Relaxed structures: Bi

In pure Bi, every Bi atom was replaced by In, Sn or Sb. Each began in the structure of Bi, and the atoms and the lattice relaxed within its symmetry.

In (C2/m), relaxed in PBE (VASP):
{"group": "C2/m", "cell": {"a": 3.429, "b": 5.672, "c": 3.199, "beta": 116.73}, "sites": [["In", "2c", 0, 0, 0.5]]}
